Orthorhombic Nd3Mn3Sb4 from first principles

The starting structure is that of Nd3Cu3Bi4 (I-43d), with Cu replaced by Mn, and Bi replaced by Sb.

Method
VASP relaxed the atoms and the lattice in PBE, with PBE PAW potentials (Mn_pv, Sb, Nd_3), a 520 eV cutoff, Gaussian smearing of 0.1 eV and 4×4×4 k-points along the computed cell's own vectors. The spins are collinear and spin–orbit coupling is left out, so no moment has an orbital part. An atom's moment is the part within a sphere round it, so the atoms' moments needn't add up to the cell's. In a test, such moments on V to Ni lay typically 0.2 to 0.4 μB from measured ordered moments. In a test, a search of spin orders like the one below ended with antiparallel spins for three in four known antiferromagnets, and with parallel ones for seven in eight ferromagnets.

Computing times, on virtual CPUs of a shared Intel Xeon server
Method | k-points | Work | Runs | Total CPU time
PBE (VASP) | 4×4×4 | 1 cell of 20 atoms, relaxed | 12 | 15 h
A total includes any relaxation, mostly from another method's geometry, and further runs for band edges, spin states, other properties or references, whose cells and meshes can differ.

The relaxed crystal lies within 0.1 Å of the higher symmetry I-42d. In a test of crystals so near a higher symmetry, about one in twenty had stopped over 1 meV per atom short of its minimum. The 4f electrons of Nd are frozen in the core, as in Nd³⁺, so no computed moment includes theirs. By Hund's rules the free ion has 3.27 μB, from spin and orbit together, and a crystal's field can lower that. The PBE formation energy is against the pure elements, each relaxed by the same method, and has no fitted corrections. In a test on known compounds, such values lay typically 0.05 eV per atom from measured enthalpies, and over 0.18 in one case of ten. It doesn't show whether the crystal is stable against other compounds.

Results
Property | Method and value
Net spin moment of the 20-atom cell, without the 4f electrons of Nd | PBE gives 0.00 μB
Formation energy | PBE gives −0.438 eV/atom
Volume | PBE gives 24.80 Å³ per atom

In PBE the state given has antiparallel spins that cancel, and no gap or one of under 0.1 eV. Its spins started with sizes of 4 μB on Mn. The crystal was first relaxed from a start with parallel spins, and two other patterns of signs were then tried at that geometry. The lower lay 38 meV per atom of Mn below the first state, so it was relaxed in its turn and is the one given. The first had parallel spins, with a net moment of 22.95 μB for this cell. An order that wasn't tried may lie lower. The relaxation kept the symmetry of the atoms and their starting spins. Any distortions of under 0.02 Å were then averaged out. The crystal started in the space group I-43d and ended in Fdd2. That change may belong to this one state at 0 K, and need not be seen in a sample.

Structure
The crystal is orthorhombic (Fdd2). Its 20-atom cell in JSON:
{"lattice_angstrom": [[-5.0148, 4.9678, 5.0148], [4.9768, -4.9678, 4.9768], [5.0148, 4.9678, -5.0148]], "species": ["Mn", "Mn", "Mn", "Mn", "Mn", "Mn", "Sb", "Sb", "Sb", "Sb", "Sb", "Sb", "Sb", "Sb", "Nd", "Nd", "Nd", "Nd", "Nd", "Nd"], "fractional": [[0.6261, 0.3776, 0.2514], [0.8738, 0.1224, 0.7485], [0.3771, 0.25, 0.6271], [0.1271, 0.75, 0.8771], [0.2485, 0.6224, 0.3738], [0.7514, 0.8776, 0.1261], [0.3582, 0.3581, 0.3605], [0.143, 0.4985, 0.9977], [0.0025, 0.1419, 0.5001], [0.8605, 0.8581, 0.8582], [0.4992, 0.0015, 0.1445], [0.6445, 0.5015, 0.9992], [0.4977, 0.9985, 0.643], [0.0001, 0.6419, 0.5025], [0.111, 0.86, 0.2478], [0.3878, 0.64, 0.751], [0.8714, 0.25, 0.1214], [0.6214, 0.75, 0.3714], [0.251, 0.14, 0.8878], [0.7478, 0.36, 0.611]]}

Spin moments in μB, without the 4f electrons of Nd, in the same order of atoms:
PBE: 3.24 3.24 3.28 −3.28 −3.24 −3.24 −0.01 0.01 −0.01 0.01 0.01 −0.01 −0.01 0.01 0.07 0.07 0.03 −0.03 −0.07 −0.07